Relaxed structures: In4Ga4Se6TeS

A uniaxial stress strained In4Ga4Se6TeS along [010]. Positive strain is tensile. Indices refer to the conventional cell of the ordered crystal (Amm2). The atoms and the rest of the lattice relaxed, so that the only stress is the imposed one.

In4Ga4Se6TeS (Amm2), unstable to distortion according to a learned potential, relaxed in PBE (VASP):
{"group": "Amm2", "cell": {"a": 6.43, "b": 11.606, "c": 11.629}, "sites": [["Ga", "4c", 0.2537, 0, 0.998], ["Ga", "4c", 0.255, 0, 0.5026], ["In", "8f", 0.2533, 0.2433, 0.7507], ["S", "2b", 0.5, 0, 0.8506], ["Se", "2a", 0, 0, 0.6614], ["Se", "2b", 0.5, 0, 0.1604], ["Se", "4d", 0, 0.1602, 0.9961], ["Se", "4e", 0.5, 0.1627, 0.5045], ["Te", "2a", 0, 0, 0.3225]]}

In4Ga4Se6TeS (Amm2), -1% uniaxial strain along [010], relaxed in PBE (VASP):
{"group": "Amm2", "cell": {"a": 6.437, "b": 11.49, "c": 11.675}, "sites": [["Ga", "4c", 0.2536, 0, 0.9985], ["Ga", "4c", 0.2551, 0, 0.502], ["In", "8f", 0.2537, 0.2428, 0.7507], ["S", "2b", 0.5, 0, 0.8518], ["Se", "2a", 0, 0, 0.6602], ["Se", "2b", 0.5, 0, 0.1602], ["Se", "4d", 0, 0.1616, 0.9963], ["Se", "4e", 0.5, 0.1641, 0.5041], ["Te", "2a", 0, 0, 0.3228]]}

In4Ga4Se6TeS (Amm2), +1% uniaxial strain along [010], relaxed in PBE (VASP):
{"group": "Amm2", "cell": {"a": 6.422, "b": 11.722, "c": 11.585}, "sites": [["Ga", "4c", 0.2538, 0, 0.9973], ["Ga", "4c", 0.2549, 0, 0.5033], ["In", "8f", 0.2529, 0.2439, 0.7506], ["S", "2b", 0.5, 0, 0.8494], ["Se", "2a", 0, 0, 0.6627], ["Se", "2b", 0.5, 0, 0.1605], ["Se", "4d", 0, 0.1588, 0.9957], ["Se", "4e", 0.5, 0.1613, 0.5049], ["Te", "2a", 0, 0, 0.3224]]}

In4Ga4Se6TeS (Amm2), +2% uniaxial strain along [010], relaxed in PBE (VASP):
{"group": "Amm2", "cell": {"a": 6.416, "b": 11.838, "c": 11.54}, "sites": [["Ga", "4c", 0.2539, 0, 0.9968], ["Ga", "4c", 0.2547, 0, 0.5039], ["In", "8f", 0.2525, 0.2445, 0.7506], ["S", "2b", 0.5, 0, 0.8483], ["Se", "2a", 0, 0, 0.6638], ["Se", "2b", 0.5, 0, 0.1607], ["Se", "4d", 0, 0.1575, 0.9955], ["Se", "4e", 0.5, 0.1599, 0.5052], ["Te", "2a", 0, 0, 0.3222]]}

In4Ga4Se6TeS (Amm2), +2% uniaxial strain along [010], other dimensions held, relaxed in PBE (VASP):
{"group": "Amm2", "cell": {"a": 6.43, "b": 11.838, "c": 11.629}, "sites": [["Ga", "4c", 0.2539, 0, 0.9969], ["Ga", "4c", 0.2548, 0, 0.5037], ["In", "8f", 0.2525, 0.2443, 0.7506], ["S", "2b", 0.5, 0, 0.8496], ["Se", "2a", 0, 0, 0.6624], ["Se", "2b", 0.5, 0, 0.1596], ["Se", "4d", 0, 0.1573, 0.9953], ["Se", "4e", 0.5, 0.1598, 0.5053], ["Te", "2a", 0, 0, 0.3233]]}
